Computed properties of CuVO2S (P4/mmm)

This crystal was built from CdTiO2S (P4/mmm; itself made from CdTiO3 by substitution) by replacing Ti by V, then replacing Cd by Cu.

VASP relaxed the cell in PBE, with PBE PAW potentials (O, S, V_sv, Cu), a 520 eV cutoff, Gaussian smearing of 0.1 eV. A copy was also relaxed with the machine-learned potential MACE-MPA-0.

Computing times, on virtual CPUs of a shared server
Method | k-points | One run
PBE (VASP) | 10×10×7 | 88 s on 1 CPU
MACE-MPA-0 | n/a | under 1 s on 1 CPU
One run is the wall time to compute the 5-atom cell from scratch, at fixed geometry with those k-points, plus any analysis of its bands, orbitals and charges, which differs between methods.

A machine-learned potential finds that this structure, once disturbed, distorts and gains at least 268 meV per atom. The density of states is a broadened average over interpolated bands, and can be 20% or more from the value at the Fermi level itself. The formation energy's elemental references include the S8 molecule.

{"space_group": "P4/mmm (No. 123)", "abc_angstrom": [3.604, 3.604, 5.083], "angles": [90, 90, 90], "sites": [["O", "2e", 0, 0.5, 0.5], ["S", "1c", 0.5, 0.5, 0], ["V", "1d", 0.5, 0.5, 0.5], ["Cu", "1a", 0, 0, 0]]}

At 0 K, MACE-MPA-0 finds it unstable, with imaginary vibration at the zone centre (down to 209i cm⁻¹).

Property | Method and value
Formation energy (eV/atom) | PBE gives −1.194
Volume per atom (Å³) | PBE gives 13.20, MACE-MPA-0 gives 13.98
Bulk modulus (GPa) | MACE-MPA-0 gives 112
Density of states at E_F (states/eV per atom) | PBE gives 0.28

It has no band gap in PBE.